Relaxed structures: Ti2PdNiSi4

In Ti2PdNiSi4, every Ni atom was replaced by Co or Pt. Each began in the structure of Ti2PdNiSi4, and the atoms and the lattice relaxed within its symmetry.

Ti2PdPtSi4 (Pm), held on the lattice of Ti2PdNiSi4, relaxed in PBEsol (VASP):
{"group": "Pm", "cell": {"a": 5.115, "b": 3.693, "c": 5.984, "beta": 91.49}, "sites": [["Pd", "1a", 0.8094, 0, 0.0003], ["Pt", "1b", 0.1932, 0.5, 0.001], ["Si", "1a", 0.1878, 0, 0.7284], ["Si", "1a", 0.4086, 0, 0.191], ["Si", "1b", 0.5967, 0.5, 0.809], ["Si", "1b", 0.8109, 0.5, 0.2714], ["Ti", "1a", 0.72, 0, 0.532], ["Ti", "1b", 0.2734, 0.5, 0.4669]]}
